Relaxed structures from a DFT study of interstitial Ti in YOF (R-3m)

They can include metastable forms and reference structures, such as a clean host or a free molecule. Learned potentials proposed many of the starting structures, and made any amorphous part.

A periodic cell (F44O44TiY44, charge +1, atomic moments summing to 0.9 μB), relaxed in r2SCAN:
133
Lattice="-1.8981 -1.0959 12.5995 -11.3886 2.1917 -6.2998 3.7962 -10.9587 -6.2998" pbc="T T T"
O -7.609 -8.786 -10.295
O -5.684 -7.678 -8.562
O -7.591 -4.382 -8.589
Y -7.597 -8.773 -8.016
Y -3.793 -8.769 -8.032
Y -5.69 -5.468 -8.02
F -1.89 -9.866 -6.987
F -7.592 -6.572 -6.987
F -3.788 -6.566 -6.989
F -9.492 -3.288 -6.984
F -7.599 -8.764 -5.61
F -3.792 -8.762 -5.634
F 0.007 -8.77 -5.614
F -9.492 -5.476 -5.616
F -5.689 -5.475 -5.615
F -1.891 -5.472 -5.617
F -7.593 -2.179 -5.615
F -9.434 1.121 -5.643
Y -5.697 -9.86 -4.566
Y -1.893 -9.856 -4.582
Y 1.894 -9.867 -4.56
Y -7.604 -6.561 -4.592
Y -3.774 -6.568 -4.592
Y 0.008 -6.577 -4.573
Y -9.503 -3.294 -4.565
Y -5.683 -3.303 -4.56
Y -7.588 -0.112 -4.473
O -5.687 -7.664 -4.04
O -1.89 -7.668 -4.024
O 1.904 -7.675 -4.012
O -7.596 -4.373 -4.017
O -3.787 -4.381 -4.01
O -9.514 -1.104 -3.988
O -5.673 -1.115 -3.986
O 1.898 -9.864 -2.286
O -1.881 -9.842 -2.303
O -7.613 -6.554 -2.312
O -3.772 -6.565 -2.31
O 0.003 -6.58 -2.296
O -9.499 -3.288 -2.288
O -5.69 -3.296 -2.282
O -1.891 -3.285 -2.286
O -11.396 -0.002 -2.274
O -7.599 -0.006 -2.257
O -3.794 -0.004 -2.276
O -5.717 -9.853 -2.206
Y -1.88 -7.664 -1.75
Y -5.699 -7.557 -1.825
Y -9.502 -7.658 -1.747
Y 1.903 -7.674 -1.739
Y -7.603 -4.366 -1.738
Y -3.784 -4.376 -1.733
Y -0.005 -4.4 -1.737
Y -9.513 -1.102 -1.706
Y -5.683 -1.109 -1.705
Y -1.911 -1.097 -1.728
F -7.541 -8.793 -0.68
F -3.853 -8.789 -0.655
F 0.002 -8.762 -0.682
F -9.489 -5.479 -0.684
F -5.693 -5.49 -0.683
F -1.894 -5.485 -0.683
F -7.597 -2.194 -0.683
F -3.795 -2.196 -0.68
F 0.009 -2.185 -0.681
F -9.496 1.092 -0.665
Ti -5.694 -9.862 0.001
F -0.006 -10.959 0.682
F -9.478 -7.676 0.677
F -5.683 -7.729 0.66
F -1.906 -7.678 0.684
F -7.586 -4.382 0.679
F -3.794 -4.383 0.686
F -0.005 -4.378 0.685
F -9.498 -1.103 0.692
F -5.695 -1.099 0.69
F -1.9 -1.099 0.684
Y 0.013 -8.765 1.731
Y -9.491 -5.477 1.731
Y -5.691 -5.457 1.747
Y -1.893 -5.462 1.739
Y -11.394 -2.214 1.711
Y -7.596 -2.202 1.723
Y -3.801 -2.188 1.741
Y -7.658 -8.726 1.792
Y -3.689 -8.712 1.832
Y -0.018 -2.198 1.752
O -5.672 -9.871 2.208
O -1.87 -9.874 2.312
O 1.897 -9.858 2.279
O -3.792 -6.552 2.311
O -0.007 -6.577 2.289
O -7.582 -6.548 2.302
O -9.493 -3.295 2.281
O -5.695 -3.288 2.292
O -1.901 -3.281 2.298
O -11.397 -0.006 2.262
O -7.603 0.008 2.264
O -3.796 0.002 2.288
O -3.787 -8.76 4.04
O 0.009 -8.768 4.011
O -5.691 -5.471 4.021
O -1.895 -5.471 4.015
O -11.392 -2.214 3.992
O -7.602 -2.217 4
O -3.802 -2.186 4.014
Y -11.496 -0.054 4.47
Y -7.527 -0.039 4.509
Y -1.878 -9.871 4.593
Y -3.79 -6.551 4.591
Y -0.005 -6.577 4.565
Y -9.493 -3.309 4.555
Y -5.693 -3.288 4.571
Y -1.906 -3.284 4.575
Y -3.791 0.005 4.562
F 0.007 -10.958 5.62
F -1.89 -7.671 5.616
F -7.597 -4.383 5.623
F -3.798 -4.378 5.62
F -0.006 -4.389 5.619
F -5.706 -1.088 5.626
F -1.904 -1.091 5.616
F -9.502 -1.035 5.642
F 0.002 -6.579 6.982
F -5.695 -3.285 6.987
F -1.906 -3.285 6.985
F -7.644 0.029 6.981
Y -3.791 -4.38 8.036
Y -5.682 -1.108 8.05
Y -1.918 -1.086 8.009
O -1.901 -5.486 8.588
O -3.804 -2.189 8.591
O -1.925 -1.084 10.291

A periodic cell (F44O44TiY44, charge +3, atomic moments summing to 0.9 μB), relaxed in r2SCAN:
133
Lattice="-1.8981 -1.0959 12.5995 -11.3886 2.1917 -6.2998 3.7962 -10.9587 -6.2998" pbc="T T T"
O -7.598 -8.775 -10.319
O -5.705 -7.691 -8.597
O -7.6 -4.36 -8.32
Y -7.595 -8.815 -8.05
Y -5.546 -5.563 -8.133
Y -3.787 -8.781 -8.013
F -1.894 -9.863 -6.972
F -3.815 -6.565 -6.965
F -7.584 -6.441 -6.881
F -9.39 -3.341 -6.938
Ti -7.592 -4.383 -6.3
F -9.382 -5.4 -5.694
F -5.794 -5.423 -5.663
F -7.601 -2.325 -5.716
F -7.594 -8.754 -5.628
F -3.793 -8.767 -5.606
F 0.01 -8.753 -5.598
F -1.903 -5.486 -5.618
F -9.486 1.104 -5.623
Y -1.884 -9.86 -4.556
Y 1.896 -9.89 -4.593
Y -0.022 -6.556 -4.594
Y -3.765 -6.603 -4.542
Y -9.638 -3.204 -4.467
Y -5.534 -3.208 -4.46
Y -7.59 0.047 -4.549
Y -7.589 -6.779 -4.441
O -7.585 -4.408 -4.28
O -5.672 -7.697 -3.982
O -1.897 -7.666 -3.999
O 1.923 -7.652 -4.014
O -3.771 -4.401 -3.996
O -9.48 -1.076 -4.002
O -5.701 -1.078 -4.003
O -5.688 -9.874 -2.276
O -1.882 -9.852 -2.276
O 1.905 -9.88 -2.297
O -3.796 -6.583 -2.275
O -0.025 -6.558 -2.304
O -7.6 -6.549 -2.272
O -9.453 -3.311 -2.287
O -5.719 -3.306 -2.286
O -1.899 -3.293 -2.301
O -11.378 -0.006 -2.302
O -7.587 0.008 -2.28
O -3.803 0.004 -2.292
Y 1.738 -7.751 -1.84
Y -0.031 -4.356 -1.757
Y -9.531 -7.687 -1.708
Y -5.671 -7.69 -1.692
Y -1.918 -7.67 -1.715
Y -7.583 -4.386 -1.678
Y -3.775 -4.403 -1.705
Y -9.476 -1.075 -1.709
Y -5.692 -1.069 -1.707
Y -1.912 -1.1 -1.744
F -7.605 -8.754 -0.694
F -3.801 -8.761 -0.671
F 0.017 -8.751 -0.664
F -9.493 -5.479 -0.657
F -5.691 -5.483 -0.68
F -1.894 -5.474 -0.682
F -7.584 -2.191 -0.683
F -3.805 -2.206 -0.701
F -0.003 -2.193 -0.694
F -9.495 1.087 -0.676
F -0.009 -10.95 0.688
F -9.499 -7.672 0.683
F -5.715 -7.665 0.702
F -1.902 -7.673 0.694
F -7.588 -4.384 0.658
F -3.795 -4.39 0.682
F 0.019 -4.395 0.665
F -9.478 -1.11 0.695
F -5.686 -1.092 0.682
F -1.902 -1.097 0.672
Y -7.607 -8.788 1.71
Y -3.805 -8.76 1.749
Y -9.499 -5.477 1.678
Y -5.675 -5.464 1.713
Y -1.924 -5.484 1.732
Y -11.412 -2.173 1.693
Y -7.551 -2.176 1.709
Y -3.78 -2.189 1.716
Y -0.01 -2.178 1.713
Y -9.466 1.061 1.744
Y -0.044 -8.786 1.759
O -5.705 -9.857 2.302
O -1.907 -9.855 2.308
O 1.868 -9.873 2.301
O -7.629 -6.551 2.287
O -3.805 -6.57 2.294
O -0.017 -6.589 2.301
O -9.483 -3.314 2.272
O -5.682 -3.287 2.274
O -1.886 -3.294 2.277
O -11.395 0.011 2.277
O -7.573 -0.004 2.299
O -3.789 -0.005 2.292
O -3.808 -8.761 4.023
O -0.012 -8.768 4.026
O -5.678 -5.466 4
O -1.89 -5.485 4.007
O -11.411 -2.166 3.982
O -7.562 -2.181 3.998
O -3.787 -2.199 3.993
Y -9.494 -3.083 4.441
Y -5.651 -3.269 4.542
Y -1.914 -9.866 4.584
Y -3.77 -6.571 4.568
Y -0.019 -6.591 4.587
Y -1.889 -3.295 4.551
Y -11.414 0.034 4.556
Y -7.565 0.025 4.577
Y -3.8 -0.026 4.567
F -0.009 -10.963 5.618
F -1.899 -7.666 5.618
F -3.792 -4.382 5.607
F 0.021 -4.388 5.597
F -9.489 -1.11 5.629
F -5.684 -1.104 5.613
F -1.897 -1.102 5.607
F -7.703 -4.461 5.692
F -0.003 -6.571 6.98
F -5.712 -3.303 6.963
F -1.893 -3.292 6.971
F -7.594 0.008 6.993
Y -3.777 -4.385 8.015
Y -5.69 -1.07 8.033
Y -1.925 -1.121 8.023
O -1.899 -5.472 8.574
O -3.812 -2.203 8.576
O -1.917 -1.092 10.301

A periodic cell (F22O22TiY22, charge +4), relaxed in r2SCAN:
67
Lattice="7.5924 -6.5752 0 -7.5924 -2.1917 6.2998 -1.8981 -7.6711 -6.2998" pbc="T T T"
F 0.016 -8.744 -5.565
F 1.936 -11.962 -5.463
Y 3.781 -13.134 -4.503
Y -1.919 -9.873 -4.538
Y 1.878 -9.799 -4.501
O -0.002 -10.931 -4
O 3.816 -10.895 -3.99
O -1.925 -7.661 -3.991
O 5.769 -9.903 -2.284
O -5.696 -9.823 -2.281
O -1.923 -9.842 -2.309
O 1.871 -9.765 -2.307
O -3.792 -6.533 -2.272
O 0.098 -6.5 -2.317
O -0.02 -13.134 -2.238
Y -3.801 -10.953 -1.776
Y -0.062 -10.927 -1.77
Y 3.804 -10.914 -1.775
Y -5.697 -7.631 -1.751
Y -1.887 -7.642 -1.762
Y 5.805 -7.727 -1.672
Y 1.824 -7.722 -1.531
Y -0.084 -4.42 -1.536
F 1.878 -11.931 -0.793
F -3.743 -8.77 -0.762
F 3.835 -8.614 -0.803
F 0.12 -2.208 -0.762
F -5.799 -12.017 -0.687
F -1.938 -12.039 -0.682
F -7.639 -8.786 -0.709
F -0.055 -8.728 -0.665
F -1.917 -5.516 -0.641
F 1.836 -5.537 -0.437
F -5.725 -7.632 0.578
F -3.807 -4.284 0.635
F -1.92 -14.221 0.701
F -3.841 -11.009 0.653
F -0.074 -10.898 0.68
F -1.882 -7.673 0.732
F 5.743 -7.739 0.685
F -0.087 -4.34 0.745
F 1.891 -7.8 0.763
Y -3.576 -8.96 1.423
Y -5.752 -5.188 1.398
Y -7.744 -8.826 1.6
Y -1.915 -5.467 1.744
Y -1.851 -12.113 1.763
Y -0.01 -8.708 1.802
Y 3.83 -8.72 1.77
Y 1.885 -5.457 1.815
O -4.033 -6.677 2.068
O -5.657 -9.522 2.265
O -7.342 -6.66 2.261
O 3.798 -6.553 2.279
O -0.029 -6.538 2.311
O -1.925 -3.313 2.313
O -1.919 -9.901 2.372
O 1.885 -9.885 2.381
Ti -5.447 -7.522 2.904
O -4.159 -8.425 3.947
O -0.004 -8.737 4.035
O -5.608 -5.964 3.972
O -1.969 -5.513 4.005
Y -0.004 -6.535 4.571
Y -5.675 -3.189 4.599
Y -3.641 -6.478 4.954
F -1.945 -7.761 5.661

A periodic cell (F22O22TiY22, charge +2, atomic moments summing to 1.9 μB), relaxed in r2SCAN:
67
Lattice="7.5924 -6.5752 0 -7.5924 -2.1917 6.2998 -1.8981 -7.6711 -6.2998" pbc="T T T"
F 0.002 -8.766 -5.622
Y 1.781 -9.942 -4.696
Y -1.917 -9.866 -4.552
Y 3.795 -13.127 -4.547
O -0.017 -10.971 -4.007
O 3.801 -10.846 -3.976
O -1.893 -7.666 -4.019
O 2 -7.733 -3.983
Ti 3.797 -8.767 -3.147
O 0.003 -13.138 -2.295
O -5.691 -9.871 -2.302
O -1.884 -9.871 -2.293
O 2.002 -9.804 -2.327
O 5.595 -9.801 -2.319
O -3.804 -6.607 -2.298
O -0.025 -6.554 -2.301
Y 0.031 -10.943 -1.759
Y -5.725 -7.695 -1.754
Y -1.901 -7.696 -1.761
Y -3.789 -10.965 -1.74
Y -0.029 -4.348 -1.74
Y 3.796 -11.105 -1.61
Y 1.772 -7.592 -1.613
Y 5.815 -7.59 -1.607
F 3.794 -8.758 -0.766
F -5.692 -12.071 -0.711
F 1.887 -12.053 -0.68
F -1.876 -12.046 -0.702
F -7.585 -8.767 -0.68
F -3.797 -8.773 -0.703
F -0.006 -8.778 -0.689
F -1.895 -5.484 -0.685
F 1.894 -5.464 -0.691
F 0.001 -2.191 -0.682
F -1.892 -14.262 0.686
F 0.008 -10.947 0.686
F -5.695 -7.666 0.683
F -1.884 -7.674 0.677
F 1.88 -7.679 0.698
F 5.692 -7.656 0.707
F -3.793 -4.375 0.699
F -0.004 -4.383 0.676
F 3.804 -4.398 0.677
F -3.793 -10.968 0.755
Y -1.771 -12.132 1.609
Y -3.793 -8.623 1.608
Y -7.562 -8.801 1.736
Y 3.793 -8.761 1.738
Y 1.885 -5.497 1.742
Y -0.028 -8.783 1.755
Y -5.689 -5.454 1.757
Y -1.864 -5.455 1.751
O -2.001 -9.922 2.324
O 1.887 -9.854 2.29
O -7.566 -6.595 2.297
O 0 -6.588 2.291
O 3.794 -6.571 2.284
O -3.786 -6.543 2.294
O -1.899 -3.28 2.299
O -3.799 -8.878 3.973
O 0.02 -8.754 4.004
O -5.698 -5.485 4.014
O -1.893 -5.484 4.013
Y -3.793 -6.598 4.544
Y -5.672 -3.285 4.549
Y 0.016 -6.556 4.554
F -1.903 -7.656 5.62

A periodic cell (F22O22TiY22), relaxed in r2SCAN:
67
Lattice="7.5924 -6.5752 0 -7.5924 -2.1917 6.2998 -1.8981 -7.6711 -6.2998" pbc="T T T"
F -0.004 -8.816 -5.636
Y 3.803 -13.147 -4.556
Y -1.96 -9.828 -4.526
Y 1.957 -9.831 -4.522
O -0.002 -10.962 -4.084
O 3.818 -10.981 -4.003
O -1.904 -7.641 -4
O 1.895 -7.645 -4.007
O 0 -13.157 -2.256
O -1.909 -9.864 -2.263
O 1.902 -9.86 -2.263
O -5.667 -9.849 -2.295
O 5.667 -9.844 -2.299
O -3.793 -6.575 -2.273
O -0.001 -6.606 -2.295
Y -0.002 -10.965 -1.761
Y -0.064 -4.42 -1.78
Y -3.799 -10.962 -1.732
Y 3.79 -10.962 -1.717
Y -5.679 -7.664 -1.717
Y -1.899 -7.674 -1.723
Y 1.895 -7.675 -1.732
Y 5.685 -7.678 -1.747
F -5.74 -12.075 -0.665
F -1.907 -12.055 -0.684
F 1.902 -12.052 -0.672
F -7.596 -8.775 -0.679
F -3.8 -8.768 -0.673
F -0.002 -8.767 -0.685
F 3.793 -8.766 -0.672
F -1.898 -5.479 -0.678
F 1.898 -5.434 -0.665
F 0.039 -2.216 -0.665
Ti 1.896 -3.289 -0.002
F -1.9 -14.253 0.667
F -3.801 -10.964 0.675
F -0.007 -10.964 0.67
F -5.697 -7.675 0.682
F -1.899 -7.675 0.671
F 1.897 -7.669 0.676
F 5.697 -7.675 0.672
F -3.791 -4.387 0.681
F 0.039 -4.365 0.66
F 3.755 -4.361 0.661
Y -1.897 -12.057 1.713
Y -7.594 -8.768 1.728
Y -3.8 -8.767 1.719
Y -0.02 -8.777 1.714
Y 3.801 -8.771 1.725
Y -1.9 -5.481 1.73
Y 1.901 -5.562 1.782
Y -5.696 -5.479 1.758
O -1.907 -9.869 2.271
O 1.894 -9.861 2.253
O -7.601 -6.582 2.26
O -3.789 -6.579 2.261
O -0.031 -6.592 2.292
O 3.832 -6.586 2.301
O -1.922 -3.306 2.293
O -3.794 -8.802 3.997
O -0.039 -8.759 3.995
O -1.879 -5.466 4.005
O -5.697 -5.481 4.08
Y -3.738 -6.615 4.523
Y -5.701 -3.21 4.516
Y -0.009 -6.575 4.572
F -1.906 -7.674 5.626

A periodic cell (F22O22TiY22, charge +1, atomic moments summing to 0.9 μB), relaxed in r2SCAN:
67
Lattice="7.5924 -6.5752 0 -7.5924 -2.1917 6.2998 -1.8981 -7.6711 -6.2998" pbc="T T T"
F 0.02 -8.765 -5.519
Y 2.023 -9.915 -4.656
Y 3.846 -13.176 -4.547
O 3.847 -10.977 -3.992
O 0.011 -10.867 -3.982
O -1.818 -7.719 -3.972
O 1.846 -7.707 -3.959
Ti 0.01 -8.758 -3.143
O 0.006 -13.181 -2.292
O -5.671 -9.857 -2.285
O 5.703 -9.856 -2.267
O -1.823 -9.809 -2.323
O 1.843 -9.798 -2.311
O 0.013 -6.652 -2.304
O -3.823 -6.543 -2.29
Y -3.751 -10.929 -1.75
Y 3.771 -10.918 -1.733
Y -5.691 -7.677 -1.745
Y 5.729 -7.659 -1.74
Y 0.012 -4.409 -1.749
Y 0.008 -11.046 -1.632
Y -1.998 -7.601 -1.626
Y 2.025 -7.591 -1.612
F 0.002 -8.751 -0.757
F 1.907 -12.05 -0.669
F -5.669 -12.032 -0.694
F -1.898 -12.045 -0.667
F -7.578 -8.78 -0.695
F -3.798 -8.767 -0.664
F 3.811 -8.754 -0.663
F -1.903 -5.459 -0.675
F 1.913 -5.454 -0.664
F 0.024 -2.187 -0.697
F -1.883 -14.23 0.685
F -3.771 -10.942 0.685
F 0.012 -10.928 0.713
F -5.672 -7.656 0.687
F -1.897 -7.675 0.711
F 1.9 -7.658 0.713
F 5.703 -7.668 0.68
F -3.8 -4.374 0.687
F 0.005 -4.391 0.682
F 3.825 -4.39 0.69
Y -7.577 -8.658 1.648
Y -0.102 -2.257 1.63
Y 0.005 -8.752 1.746
Y -1.903 -5.492 1.747
Y -1.88 -12.029 1.765
Y -3.82 -8.779 1.768
Y 3.789 -8.76 1.758
Y -5.662 -5.455 1.757
Y 1.912 -5.437 1.766
O -1.898 -9.848 2.302
O 1.909 -9.848 2.313
O -3.788 -6.578 2.301
O 0.006 -6.56 2.292
O 3.812 -6.564 2.286
O -7.576 -6.524 2.311
O -1.916 -3.302 2.295
O 0.017 -8.764 4.003
O -3.755 -8.735 4.025
O -5.675 -5.478 4.024
O -1.88 -5.461 4.016
Y -0.007 -6.583 4.56
Y -3.766 -6.544 4.571
Y -5.674 -3.285 4.57
F -1.867 -7.665 5.626

A periodic cell (F44O44TiY44, charge +3, atomic moments summing to 0.9 μB), relaxed in r2SCAN:
133
Lattice="-1.8981 -1.0959 12.5995 -11.3886 2.1917 -6.2998 3.7962 -10.9587 -6.2998" pbc="T T T"
O -7.58 -8.768 -10.315
O -5.682 -7.682 -8.6
O -7.58 -4.375 -8.57
Y -3.784 -8.776 -8.038
Y -7.543 -8.749 -8.047
Y -5.705 -5.512 -8.027
F -1.873 -9.871 -6.993
F -7.576 -6.585 -6.977
F -3.797 -6.581 -6.98
F -9.494 -3.283 -6.963
F -7.612 -8.781 -5.629
F -3.787 -8.773 -5.619
F 0.009 -8.786 -5.586
F -9.487 -5.478 -5.599
F -5.698 -5.466 -5.601
F -1.899 -5.457 -5.62
F -7.593 -2.19 -5.597
F -9.486 1.089 -5.606
Y -5.674 -9.862 -4.577
Y -1.915 -9.852 -4.59
Y 1.934 -9.854 -4.569
Y -3.817 -6.595 -4.568
Y -7.579 -6.541 -4.554
Y -7.613 -0.006 -4.558
Y 0.022 -6.608 -4.544
Y -9.499 -3.282 -4.542
Y -5.733 -3.302 -4.534
O -5.706 -7.681 -4.015
O -1.903 -7.663 -4.012
O 1.913 -7.683 -3.987
O -7.597 -4.372 -3.985
O -3.818 -4.383 -3.992
O -9.498 -1.089 -3.995
O -5.697 -1.106 -3.993
O -5.696 -9.866 -2.293
O 1.925 -9.869 -2.278
O -1.919 -9.848 -2.302
O -7.59 -6.565 -2.276
O -3.812 -6.567 -2.292
O 0.006 -6.584 -2.267
O -9.498 -3.283 -2.269
O -5.702 -3.285 -2.266
O -1.905 -3.242 -2.274
O -11.38 0.014 -2.283
O -7.581 -0.008 -2.284
O -3.751 -0.024 -2.274
Y -0.008 -10.785 -1.82
Y -5.703 -7.671 -1.735
Y 1.921 -7.652 -1.711
Y -9.482 -7.638 -1.685
Y -1.92 -7.642 -1.735
Y -7.603 -4.383 -1.707
Y -3.831 -4.394 -1.704
Y 0.019 -4.399 -1.687
Y -9.465 -1.093 -1.722
Y -5.709 -1.11 -1.703
Y -1.887 -1.091 -1.643
F -7.602 -8.781 -0.693
F -3.8 -8.766 -0.685
F 0.001 -8.779 -0.671
F -9.487 -5.478 -0.664
F -5.696 -5.479 -0.675
F -1.91 -5.461 -0.692
F -7.593 -2.183 -0.672
F 0.004 -2.195 -0.662
F -9.484 1.098 -0.683
F -3.798 -2.192 -0.642
F -0.007 -11.035 0.656
F -9.484 -7.668 0.697
F -5.702 -7.674 0.678
F -1.892 -7.666 0.683
F -7.59 -4.374 0.704
F -3.8 -4.388 0.694
F -0.017 -4.383 0.71
F -9.501 -1.102 0.69
F -5.696 -1.093 0.693
F -1.896 -1.097 0.672
Y -7.578 -8.768 1.723
Y -3.81 -8.752 1.725
Y -5.7 -5.515 1.703
Y -1.908 -5.508 1.712
Y -7.62 -2.171 1.709
Y -3.808 -2.199 1.701
Y 0.021 -2.179 1.726
Y 0.006 -8.732 1.76
Y -9.481 -5.479 1.754
Y -11.363 -2.218 1.765
O -5.681 -9.871 2.285
O -1.901 -9.831 2.322
O 1.91 -9.829 2.325
O -7.59 -6.583 2.297
O -3.802 -6.585 2.285
O -0.004 -6.578 2.307
O -9.492 -3.282 2.309
O -5.684 -3.279 2.28
O -1.927 -3.271 2.294
O -11.365 -0.015 2.316
O -7.596 0.008 2.284
O -3.787 -0.037 2.299
O -3.791 -8.769 4.014
O 0.007 -8.766 4.032
O -5.697 -5.513 3.999
O -1.901 -5.515 4.003
O -11.391 -2.197 4.034
O -7.617 -2.171 4.005
O -3.823 -2.215 4.269
Y -5.875 -3.395 4.445
Y -1.752 -3.393 4.47
Y -1.886 -9.838 4.609
Y -3.801 -6.622 4.556
Y 0.016 -6.595 4.591
Y -9.515 -3.287 4.592
Y -11.366 -0.019 4.606
Y -7.627 0.029 4.551
F 0.007 -10.956 5.639
F -1.904 -7.683 5.636
F -7.585 -4.376 5.636
F -0.016 -4.382 5.635
F -9.486 -1.088 5.627
F -3.787 -4.265 5.674
F -2.039 -1.182 5.749
F -5.56 -1.143 5.697
Ti -3.801 -2.211 6.303
F -1.998 -3.268 6.932
F -5.584 -3.231 6.872
F 0 -6.577 7.005
F -7.563 -0.011 6.971
Y -3.786 -4.561 8.15
Y -5.832 -0.992 8.148
Y -1.729 -0.99 8.167
O -3.771 -2.176 8.292
O -1.881 -5.503 8.628
O -1.924 -1.113 10.335

A periodic cell (F22O22TiY22, charge +3, atomic moments summing to 0.9 μB), relaxed in r2SCAN:
67
Lattice="7.5924 -6.5752 0 -7.5924 -2.1917 6.2998 -1.8981 -7.6711 -6.2998" pbc="T T T"
F 0 -8.852 -5.569
Y 3.753 -13.179 -4.548
Y -1.904 -9.844 -4.524
Y 1.942 -9.842 -4.537
O 0.015 -10.96 -3.977
O 3.774 -10.997 -3.985
O -1.925 -7.672 -4.009
O 1.894 -7.67 -4.009
O 0.023 -13.445 -2.368
O -1.883 -9.883 -2.281
O 1.9 -9.869 -2.283
O 5.684 -9.873 -2.289
O -3.811 -6.6 -2.288
O -0.01 -6.597 -2.265
Y 0.02 -10.977 -1.755
Y -1.896 -7.672 -1.756
Y 1.893 -7.678 -1.756
Y 5.696 -7.686 -1.751
Y -0.035 -4.417 -1.756
Y -3.735 -11 -1.707
Y 3.802 -10.971 -1.745
Y -5.594 -7.595 -1.538
F -1.864 -12.066 -0.731
F -5.641 -11.979 -0.746
F 1.848 -12.043 -0.688
F -3.858 -8.863 -0.724
F -0.001 -8.821 -0.726
F 3.826 -8.764 -0.725
F -1.896 -5.502 -0.674
F 1.898 -5.48 -0.723
F -0.039 -2.16 -0.701
F -7.631 -8.752 -0.506
F 3.821 -4.339 0.625
F -1.984 -14.229 0.728
F -3.757 -10.993 0.703
F -0.029 -11.012 0.671
F -1.943 -7.717 0.653
F 1.895 -7.705 0.735
F 5.713 -7.702 0.697
F -5.641 -7.629 0.736
F -3.784 -4.422 0.669
F -0.019 -4.341 0.684
Y -0.182 -8.91 1.53
Y 3.936 -8.878 1.549
Y 1.913 -5.276 1.524
Y -1.855 -5.537 1.738
Y -1.922 -12.109 1.766
Y -7.608 -8.772 1.766
Y -3.825 -8.774 1.758
Y -5.692 -5.46 1.768
O 1.878 -9.739 2.239
O 0.157 -6.686 2.222
O 3.65 -6.641 2.215
O -1.914 -9.885 2.325
O -7.588 -6.582 2.295
O -3.769 -6.563 2.29
O -1.91 -3.319 2.357
Ti 1.917 -7.695 2.957
O 0.258 -8.664 3.928
O -4.155 -1.992 3.94
O -3.791 -8.78 4.005
O -5.691 -5.5 4.014
O -1.853 -5.516 4
Y -3.768 -6.6 4.523
Y -0.067 -6.561 4.723
Y -5.714 -3.447 4.748
F -1.874 -7.75 5.597

A periodic cell (F22O22TiY22, charge +3, atomic moments summing to 0.9 μB), relaxed in r2SCAN:
67
Lattice="7.5924 -6.5752 0 -7.5924 -2.1917 6.2998 -1.8981 -7.6711 -6.2998" pbc="T T T"
F 0 -8.735 -5.635
Y 1.749 -9.941 -4.784
Y 3.791 -13.122 -4.54
Y -1.914 -9.867 -4.54
O 0.005 -10.949 -4.006
O 3.786 -10.676 -4.006
O 2.088 -7.812 -4.005
O -1.887 -7.652 -4.012
Ti 3.815 -8.785 -3.109
O 0.01 -13.126 -2.312
O -5.695 -9.869 -2.283
O -1.88 -9.864 -2.294
O 2.081 -9.758 -2.294
O 5.489 -9.703 -2.269
O 3.823 -6.854 -2.282
O 0.013 -6.56 -2.314
O -3.801 -6.549 -2.322
Y -3.79 -10.957 -1.765
Y 0.035 -10.94 -1.765
Y -5.729 -7.686 -1.765
Y -1.897 -7.681 -1.772
Y -0.014 -4.356 -1.73
Y 1.759 -7.603 -1.55
Y 3.783 -11.102 -1.528
Y 5.867 -7.567 -1.512
F -1.834 -12.061 -0.741
F 1.872 -12.054 -0.67
F -0.006 -8.788 -0.693
F -7.609 -8.748 -0.693
F -3.799 -8.701 -0.742
F -1.872 -5.47 -0.704
F 1.922 -5.462 -0.706
F 0.011 -2.214 -0.672
F 3.767 -8.79 -0.589
F -3.788 -10.948 0.568
F -1.924 -14.26 0.695
F 0.011 -10.936 0.682
F -5.724 -7.683 0.704
F -1.873 -7.681 0.671
F 1.835 -7.661 0.729
F 5.728 -7.617 0.741
F -3.795 -4.456 0.746
F 0.019 -4.398 0.681
F 3.827 -4.401 0.69
Y -1.763 -12.117 1.528
Y -3.791 -8.65 1.544
Y -7.576 -8.793 1.731
Y 1.887 -5.496 1.749
Y -0.026 -8.782 1.752
Y 3.791 -8.768 1.753
Y -5.695 -5.477 1.772
Y -1.864 -5.471 1.76
O -2.083 -9.986 2.288
O 1.882 -9.863 2.285
O -7.615 -6.582 2.315
O -3.791 -6.614 2.321
O -0.003 -6.593 2.301
O 3.803 -6.574 2.282
O -1.895 -3.282 2.27
O 0.006 -8.766 3.993
O -5.705 -5.499 4.008
O -1.902 -5.481 4.01
Y -3.788 -6.601 4.538
Y 0.021 -6.55 4.54
Y -5.669 -3.283 4.533
F -1.916 -7.643 5.609
F -3.832 -4.437 5.551

A periodic cell (F22O22TiY22, charge +4), relaxed in HSE06:
67
Lattice="7.5924 -6.5752 0 -7.5924 -2.1917 6.2998 -1.8981 -7.6711 -6.2998" pbc="T T T"
F -0.052 -8.735 -5.657
F 1.949 -12.012 -5.552
Y 1.777 -9.828 -4.814
Y 3.792 -13.099 -4.504
Y -1.899 -9.859 -4.515
O 3.898 -10.53 -4.169
O 0.061 -10.885 -3.974
O 1.963 -7.712 -4.027
O -1.885 -7.63 -3.97
Ti 4.035 -8.916 -3.125
O -0.006 -13.116 -2.325
O -5.71 -9.852 -2.264
O -1.892 -9.852 -2.296
O 2.341 -9.694 -2.342
O 3.863 -7.116 -2.322
O 0.015 -6.554 -2.274
O -3.805 -6.455 -2.315
O 5.388 -9.703 -2.204
Y -3.807 -10.939 -1.807
Y -0.003 -10.947 -1.797
Y -5.742 -7.668 -1.77
Y -1.893 -7.671 -1.769
Y 0.04 -4.404 -1.698
Y 1.792 -7.615 -1.603
Y 5.846 -7.559 -1.358
Y 3.768 -11.137 -1.315
F -1.853 -12.051 -0.82
F 0.059 -8.827 -0.759
F -3.801 -8.593 -0.78
F 2.019 -5.492 -0.753
F 1.826 -11.99 -0.675
F -7.637 -8.753 -0.737
F -0.043 -2.252 -0.671
F -1.858 -5.453 -0.645
F 3.862 -8.864 -0.396
F -4.018 -10.822 0.412
F -1.939 -14.307 0.631
F 0.018 -10.918 0.686
F -1.866 -7.748 0.715
F -5.758 -7.623 0.672
F 1.845 -7.648 0.713
F 0.088 -4.409 0.699
F 5.769 -7.562 0.828
F -3.817 -4.555 0.871
Y -1.671 -12.205 1.343
Y -3.881 -8.678 1.488
Y 0.025 -8.761 1.723
Y -7.581 -8.806 1.759
Y 3.786 -8.747 1.812
Y -5.706 -5.49 1.832
Y -1.852 -5.5 1.794
Y 1.921 -5.467 1.752
O -2.244 -10.193 2.143
O 1.878 -9.854 2.307
O -7.638 -6.587 2.345
O 0.023 -6.602 2.293
O 3.813 -6.551 2.305
O -1.888 -3.292 2.253
O -3.812 -6.693 2.384
O -0.089 -8.808 3.957
O -5.73 -5.49 4.018
O -1.896 -5.477 4.004
Y 0.015 -6.58 4.491
Y -5.701 -3.265 4.531
Y -3.784 -6.521 4.565
F -3.892 -4.449 5.514
F -1.997 -7.651 5.596
